Tetragonal Gd4Fe3ReSi4 from first principles

This crystal was derived from GdMnSi (P4/nmm) by replacing 75% of the Mn by Fe in an ordered pattern, then replacing Mn by Re.

How was it computed?
Structure relaxed by PBEsol in the program VASP. Relaxed separately: the machine-learned potential PET-OMat-S.

Computing times, on virtual CPUs of a shared Intel Xeon server
Method | k-points | One run
PBEsol (VASP) | 6×6×6 | 13 min on 16 CPUs
MS1 (VASP) | 6×6×6 | 68 min on 12 CPUs
PET-OMat-S | n/a | under 1 s on 1 CPU
One run is the wall time to compute the 12-atom cell from scratch, at fixed geometry with those k-points, plus any analysis of its bands, orbitals and charges, which differs between methods.

PBEsol: Without U the 4f levels lie too near the Fermi level. The density of states is a broadened average over interpolated bands, and can be 20% or more from the value at the Fermi level itself. The spins were started parallel, and another order may lie lower.

Where are the atoms?
data_Gd4Fe3ReSi4
_symmetry_space_group_name_H-M 'I-42m'
_symmetry_Int_Tables_number 121
_cell_length_a 5.741
_cell_length_b 5.741
_cell_length_c 13.116
_cell_angle_alpha 90
_cell_angle_beta 90
_cell_angle_gamma 90
loop_
_atom_site_label
_atom_site_fract_x
_atom_site_fract_y
_atom_site_fract_z
Si1 0.2582 0.2582 0.4093
Fe1 0 0.5 0
Fe2 0 0 0
Re1 0 0 0.5
Gd1 0.2476 0.2476 0.1594

What is known of its stability?
At 0 K, PET-OMat-S finds no imaginary vibration in a supercell of 48 atoms.

What does the calculation predict?
Property | Method and value
Formation energy (eV/atom) | PBEsol gives −0.622, PET-OMat-S gives −0.561
Spin moment per atom (μB) | PBEsol gives 2.48
Volume per atom (Å³) | PBEsol gives 18.01, PET-OMat-S gives 18.93
Bulk modulus (GPa) | PET-OMat-S gives 63
Density of states within 0.4 eV of E_F (states/eV per atom) | PBEsol gives 0.97

It has no band gap in PBEsol.